Relaxed structures: Zr2NbCo2

In Zr2NbCo2, every Co atom was replaced by Ni or Ir. Each began in the structure of Zr2NbCo2, and the atoms and the lattice relaxed within its symmetry.

Zr2NbCo2 (Immm), relaxed in optPBE-vdW (VASP):
{"group": "Immm", "cell": {"a": 3.821, "b": 5.388, "c": 8.306}, "sites": [["Co", "4g", 0, 0.2726, 0], ["Nb", "2b", 0, 0.5, 0.5], ["Zr", "4i", 0, 0, 0.299]]}

Zr2NbCo2 (Immm), relaxed in vdW-DF2 (SIESTA):
{"group": "Immm", "cell": {"a": 3.902, "b": 5.487, "c": 8.441}, "sites": [["Co", "4g", 0, 0.2741, 0], ["Nb", "2b", 0, 0.5, 0.5], ["Zr", "4i", 0, 0, 0.2985]]}

Zr2NbNi2 (Immm), relaxed in optPBE-vdW (VASP):
{"group": "Immm", "cell": {"a": 3.974, "b": 5.235, "c": 8.419}, "sites": [["Nb", "2b", 0, 0.5, 0.5], ["Ni", "4g", 0, 0.2756, 0], ["Zr", "4i", 0, 0, 0.2993]]}

Zr2NbNi2 (Immm), relaxed in HSE06 (our DFT code):
{"group": "Immm", "cell": {"a": 3.941, "b": 5.129, "c": 8.482}, "sites": [["Nb", "2b", 0, 0.5, 0.5], ["Ni", "4g", 0, 0.272, 0], ["Zr", "4i", 0, 0, 0.2993]]}

Zr2NbIr2 (Immm), relaxed in optPBE-vdW (VASP):
{"group": "Immm", "cell": {"a": 4.146, "b": 5.673, "c": 8.286}, "sites": [["Ir", "4g", 0, 0.2676, 0], ["Nb", "2b", 0, 0.5, 0.5], ["Zr", "4i", 0, 0, 0.2973]]}

Zr2NbIr2 (Immm), relaxed in r2SCAN (our DFT code):
{"group": "Immm", "cell": {"a": 4.112, "b": 5.633, "c": 8.281}, "sites": [["Ir", "4g", 0, 0.2669, 0], ["Nb", "2b", 0, 0.5, 0.5], ["Zr", "4i", 0, 0, 0.2974]]}

Zr2NbIr2 (Immm), relaxed in HSE06 (our DFT code):
{"group": "Immm", "cell": {"a": 4.101, "b": 5.612, "c": 8.252}, "sites": [["Ir", "4g", 0, 0.2651, 0], ["Nb", "2b", 0, 0.5, 0.5], ["Zr", "4i", 0, 0, 0.2972]]}

Zr2NbIr2 (Immm), relaxed in vdW-DF2 (SIESTA):
{"group": "Immm", "cell": {"a": 4.218, "b": 5.784, "c": 8.426}, "sites": [["Ir", "4g", 0, 0.2675, 0], ["Nb", "2b", 0, 0.5, 0.5], ["Zr", "4i", 0, 0, 0.2971]]}

Zr2NbIr2 (Immm), held on the lattice of Zr2NbCo2, relaxed in PBEsol (our DFT code):
{"group": "Immm", "cell": {"a": 3.782, "b": 5.293, "c": 8.207}, "sites": [["Ir", "4g", 0, 0.2716, 0], ["Nb", "2b", 0, 0.5, 0.5], ["Zr", "4i", 0, 0, 0.2934]]}

Zr2NbIr2 (Immm), held on the lattice of Zr2NbCo2, relaxed in optPBE-vdW (VASP):
{"group": "Immm", "cell": {"a": 3.821, "b": 5.388, "c": 8.306}, "sites": [["Ir", "4g", 0, 0.2726, 0], ["Nb", "2b", 0, 0.5, 0.5], ["Zr", "4i", 0, 0, 0.2928]]}

Zr2NbIr2 (Immm), held on the lattice of Zr2NbCo2, relaxed in r2SCAN (our DFT code):
{"group": "Immm", "cell": {"a": 3.805, "b": 5.342, "c": 8.283}, "sites": [["Ir", "4g", 0, 0.2714, 0], ["Nb", "2b", 0, 0.5, 0.5], ["Zr", "4i", 0, 0, 0.2933]]}

Zr2NbIr2 (Immm), held on the lattice of Zr2NbCo2, relaxed in HSE06 (our DFT code):
{"group": "Immm", "cell": {"a": 3.826, "b": 5.323, "c": 8.166}, "sites": [["Ir", "4g", 0, 0.2689, 0], ["Nb", "2b", 0, 0.5, 0.5], ["Zr", "4i", 0, 0, 0.2944]]}

Zr2NbIr2 (Immm), held on the lattice of Zr2NbCo2, relaxed in vdW-DF2 (SIESTA):
{"group": "Immm", "cell": {"a": 3.902, "b": 5.488, "c": 8.44}, "sites": [["Ir", "4g", 0, 0.2726, 0], ["Nb", "2b", 0, 0.5, 0.5], ["Zr", "4i", 0, 0, 0.2926]]}
